Relaxed structures: MoRu

Films of MoRu with (110) faces were cut to different thicknesses. Each has the bulk's composition, and bare surfaces. The in-plane lattice was held at the bulk's, and all atoms relaxed.

The (110) surface of MoRu (Pm-3m), 6.6 Å film, spin-polarized, relaxed in PBE:
6
Lattice="3.1106 0 0 0 4.399 0 0 0 17.3992" pbc="T T F"
Mo 0 2.2 6.483
Ru 1.555 0 6.681
Mo 0 0 8.7
Ru 1.555 2.2 8.7
Ru 1.555 0 10.718
Mo 0 2.2 10.916

The (110) surface of MoRu (Pm-3m), 8.8 Å film, relaxed in PBE (doubtful: the cells may differ in a second way, such as a distortion that only some of them made, so their differences needn't come from the stated change):
8
Lattice="3.1106 0 0 0 4.399 0 0 0 19.5989" pbc="T T F"
Ru 1.555 0 6.111
Mo 0 2.2 6.733
Mo 0 0 8.313
Ru 1.555 2.2 8.926
Ru 1.555 0 10.673
Mo 0 2.2 11.286
Mo 0 0 12.866
Ru 1.555 2.2 13.488

The (110) surface of MoRu (Pm-3m), 11.0 Å film, relaxed in PBE (doubtful: the cells may differ in a second way, such as a distortion that only some of them made, so their differences needn't come from the stated change):
10
Lattice="3.1106 0 0 0 4.399 0 0 0 21.7985" pbc="T T F"
Ru 1.555 0 6.096
Mo 0 2.2 6.697
Mo 0 0 8.313
Ru 1.555 2.2 8.905
Ru 1.555 0 10.899
Mo 0 2.2 10.899
Ru 1.555 2.2 12.893
Mo 0 0 13.485
Mo 0 2.2 15.101
Ru 1.555 0 15.702

The (110) surface of MoRu (Pm-3m), 13.2 Å film, relaxed in PBE (doubtful: the cells may differ in a second way, such as a distortion that only some of them made, so their differences needn't come from the stated change):
12
Lattice="3.1106 0 0 0 4.399 0 0 0 23.9981" pbc="T T F"
Ru 1.555 0 6.038
Mo 0 2.2 6.66
Mo 0 0 8.239
Ru 1.555 2.2 8.875
Ru 1.555 0 10.627
Mo 0 2.2 11.113
Mo 0 0 12.885
Ru 1.555 2.2 13.371
Ru 1.555 0 15.123
Mo 0 2.2 15.759
Mo 0 0 17.338
Ru 1.555 2.2 17.96
